CaPt3Cu2 (P6/mmm)

This crystal was modelled from BaPt3Cu2 (P6/mmm) by replacing Ba by Ca.

How was it computed?
Structure relaxed by r2SCAN in our DFT code. Relaxed separately: the hybrid HSE06 (our DFT code).

Computing times, on virtual CPUs of a shared AMD EPYC server
Method | k-points | One run
r2SCAN (our DFT code) | 8×8×9 | 47 s on 1 CPU
LAK (VASP) | 8×8×9 | not given
TM (VASP) | 8×8×9 | not given
HSE06 (our DFT code) | 7×7×7 | 38 s on 6 CPUs
HSE12s+SOC (our DFT code) | 7×7×7 | 2.2 min on 16 CPUs
One run is the wall time to compute the 6-atom cell from scratch, at fixed geometry with those k-points, plus any analysis of its bands, orbitals and charges, which differs between methods.

The plasma energy is the unscreened one, from the bands' slopes on the Fermi surface, which was sampled on a fine grid of its own, and not on the k-mesh. It is not the plasmon's energy, which is shifted by transitions between bands. Among metals that have been measured, Drude fits to optical data mostly come within 10% of such values for simple and noble metals. They are up to about 40% lower for transition metals and their compounds, and lower still for strongly correlated ones. The mean over directions is a root mean square. Spin-orbit coupling can matter with Pt: in tests on metals with 5d elements, it lowered the plasma energy by 5% typically and 17% at most. The product ρλ of resistivity and mean free path follows from the Fermi surface alone, which was sampled on a fine grid of its own, and not on the k-mesh. It assumes one mean free path λ for all electrons, and gives neither ρ nor λ by itself. The smaller it is, the less resistivity a thin film's or wire's surfaces add. As a guide to real films it is rough: among metals that have been measured, fits to resistivity against thickness match it for some, and are larger for most, at times tenfold. The mean over directions is a harmonic one. Spin-orbit coupling can matter with Pt: in tests on W and Pt, it raised ρλ by 10 to 25%. HSE06 tends to make a metal's bands too wide and its moments too large, so a GGA is often nearer to measurement.

Where are the atoms?
The crystal is hexagonal (P6/mmm). Its primitive cell in POSCAR format:
CaPt3Cu2
1.0
5.3508 0 0
-2.6754 4.6339 0
0 0 4.0896
Cu Ca Pt
2 1 3
Direct
0.3333 0.6667 0
0.6667 0.3333 0
0 0 0
0.5 0 0.5
0.5 0.5 0.5
0 0.5 0.5

What does the calculation predict?
Property | Method and value
Formation energy (eV/atom) | r2SCAN gives −0.563, HSE06 gives −0.570
Volume per atom (Å³) | r2SCAN gives 16.90, HSE06 gives 17.09
Drude plasma energy (mean over directions), in eV | r2SCAN gives 4.08
Resistivity times mean free path, ρλ (mean over directions), in 10⁻¹⁶ Ω m² | r2SCAN gives 16.5

It has no band gap in r2SCAN, and the states at the Fermi level are mainly Pt d and Cu d. It has none in HSE06 or HSE12s+SOC either. TM in the program VASP disagrees on the formation energy, giving −0.402 eV/atom.

What is known of its stability?
At 0 K, PBEsol in our DFT code finds an imaginary vibration in a supercell of 324 atoms, which may only come from too few k-points, though PBEsol in the program VASP finds no imaginary vibration at the zone centre.